Relaxed structures: SrAgBi

Films of SrAgBi with (110) faces were cut to different thicknesses. Each has the bulk's composition, and bare surfaces. The in-plane lattice was held at the bulk's, and all atoms relaxed.

SrAgBi (F-43m), relaxed in r2SCAN+D3(BJ):
{"group": "F-43m", "cell": {"a": 7.102}, "sites": [["Ag", "4c", 0.25, 0.25, 0.25], ["Bi", "4b", 0, 0, 0.5], ["Sr", "4a", 0, 0, 0]]}

The (110) surface of SrAgBi (F-43m), 5.0 Å film, relaxed in r2SCAN:
6
Lattice="7.1579 0 0 0 5.0614 0 0 0 15.4991" pbc="T T F"
Ag 5.642 0 6.392
Sr 3.443 2.531 6.467
Bi 7.021 2.531 6.6
Bi 3.442 0 8.899
Sr 7.022 0 9.032
Ag 2.063 2.531 9.107

The (110) surface of SrAgBi (F-43m), 5.0 Å film, relaxed in PBEsol:
6
Lattice="7.0684 0 0 0 4.9981 0 0 0 15.4991" pbc="T T F"
Sr 3.437 2.499 6.402
Ag 5.506 0 6.552
Bi 6.961 2.499 6.665
Bi 3.427 0 8.834
Ag 1.972 2.499 8.947
Sr 6.971 0 9.098

The (110) surface of SrAgBi (F-43m), 5.0 Å film, relaxed in r2SCAN+D3(BJ):
6
Lattice="7.1019 0 0 0 5.0218 0 0 0 15.4991" pbc="T T F"
Ag 5.597 0 6.393
Sr 3.407 2.511 6.455
Bi 6.975 2.511 6.59
Bi 3.424 0 8.909
Sr 6.958 0 9.044
Ag 2.046 2.511 9.106

The (110) surface of SrAgBi (F-43m), 7.5 Å film, relaxed in r2SCAN:
9
Lattice="7.1579 0 0 0 5.0614 0 0 0 17.9981" pbc="T T F"
Ag 6.16 0 5.846
Bi 7.136 2.531 6.32
Sr 3.596 2.531 6.694
Bi 3.074 0 8.999
Sr 6.563 0 8.999
Ag 1.316 2.531 8.999
Sr 3.596 2.531 11.305
Bi 7.136 2.531 11.678
Ag 6.16 0 12.153

The (110) surface of SrAgBi (F-43m), 7.5 Å film, relaxed in PBEsol:
9
Lattice="7.0684 0 0 0 4.9981 0 0 0 17.9981" pbc="T T F"
Ag 6.023 0 5.921
Bi 0.001 2.499 6.349
Sr 3.573 2.499 6.698
Bi 3.031 0 8.999
Sr 6.486 0 8.999
Ag 1.33 2.499 8.999
Sr 3.573 2.499 11.301
Bi 0.001 2.499 11.649
Ag 6.023 0 12.077

The (110) surface of SrAgBi (F-43m), 7.5 Å film, relaxed in r2SCAN+D3(BJ):
9
Lattice="7.1019 0 0 0 5.0218 0 0 0 17.9981" pbc="T T F"
Ag 6.085 0 5.86
Bi 7.092 2.511 6.324
Sr 3.57 2.511 6.682
Bi 3.06 0 8.999
Sr 6.513 0 8.999
Ag 1.321 2.511 8.999
Sr 3.57 2.511 11.316
Bi 7.092 2.511 11.674
Ag 6.085 0 12.138

The (110) surface of SrAgBi (F-43m), 10.0 Å film, relaxed in r2SCAN:
12
Lattice="7.1579 0 0 0 5.0614 0 0 0 20.4972" pbc="T T F"
Ag 6.311 0 5.748
Bi 0.111 2.531 6.277
Sr 3.743 2.531 6.743
Sr 6.703 0 8.886
Bi 3.172 0 9.045
Ag 1.433 2.531 8.964
Ag 5.012 0 11.533
Bi 6.751 2.531 11.452
Sr 3.124 2.531 11.611
Sr 0.164 0 13.754
Bi 3.69 0 14.221
Ag 2.732 2.531 14.749

The (110) surface of SrAgBi (F-43m), 10.0 Å film, relaxed in PBEsol:
12
Lattice="7.0684 0 0 0 4.9981 0 0 0 20.4972" pbc="T T F"
Ag 6.172 0 5.838
Bi 0.135 2.499 6.313
Sr 3.72 2.499 6.768
Sr 6.62 0 8.904
Ag 1.428 2.499 8.968
Bi 3.131 0 9.068
Bi 6.665 2.499 11.429
Ag 4.962 0 11.529
Sr 3.086 2.499 11.593
Sr 0.186 0 13.729
Bi 3.669 0 14.185
Ag 2.638 2.499 14.66

The (110) surface of SrAgBi (F-43m), 10.0 Å film, relaxed in r2SCAN+D3(BJ):
12
Lattice="7.1019 0 0 0 5.0218 0 0 0 20.4972" pbc="T T F"
Ag 6.235 0 5.766
Bi 0.121 2.511 6.287
Sr 3.713 2.511 6.737
Sr 6.65 0 8.888
Bi 3.155 0 9.048
Ag 1.432 2.511 8.973
Bi 6.706 2.511 11.449
Ag 4.983 0 11.524
Sr 3.099 2.511 11.609
Sr 0.162 0 13.76
Bi 3.672 0 14.21
Ag 2.684 2.511 14.732

The (110) surface of SrAgBi (F-43m), 12.5 Å film, relaxed in r2SCAN:
15
Lattice="7.1579 0 0 0 5.0614 0 0 0 22.9963" pbc="T T F"
Ag 6.373 0 5.757
Bi 0.188 2.531 6.256
Sr 3.818 2.531 6.708
Sr 6.795 0 8.895
Ag 1.487 2.531 8.939
Bi 3.262 0 8.994
Ag 5.105 0 11.498
Sr 3.256 2.531 11.498
Bi 6.847 2.531 11.498
Bi 3.262 0 14.002
Sr 6.795 0 14.101
Ag 1.487 2.531 14.057
Sr 3.818 2.531 16.288
Bi 0.188 2.531 16.74
Ag 6.373 0 17.239

The (110) surface of SrAgBi (F-43m), 12.5 Å film, relaxed in PBEsol:
15
Lattice="7.0684 0 0 0 4.9981 0 0 0 22.9963" pbc="T T F"
Ag 6.231 0 5.866
Bi 0.208 2.499 6.309
Sr 3.791 2.499 6.746
Sr 6.713 0 8.931
Bi 3.219 0 9.029
Ag 1.484 2.499 8.962
Ag 5.039 0 11.498
Sr 3.219 2.499 11.498
Bi 6.767 2.499 11.498
Bi 3.219 0 13.967
Ag 1.484 2.499 14.034
Sr 6.713 0 14.065
Sr 3.791 2.499 16.25
Bi 0.208 2.499 16.687
Ag 6.231 0 17.131

The (110) surface of SrAgBi (F-43m), 12.5 Å film, relaxed in r2SCAN+D3(BJ):
15
Lattice="7.1019 0 0 0 5.0218 0 0 0 22.9963" pbc="T T F"
Ag 6.295 0 5.784
Bi 0.195 2.511 6.276
Sr 3.784 2.511 6.711
Sr 6.74 0 8.905
Bi 3.242 0 9.005
Ag 1.483 2.511 8.959
Ag 5.074 0 11.498
Sr 3.237 2.511 11.498
Bi 6.801 2.511 11.498
Bi 3.242 0 13.991
Ag 1.483 2.511 14.037
Sr 6.74 0 14.091
Sr 3.784 2.511 16.285
Bi 0.195 2.511 16.72
Ag 6.295 0 17.212
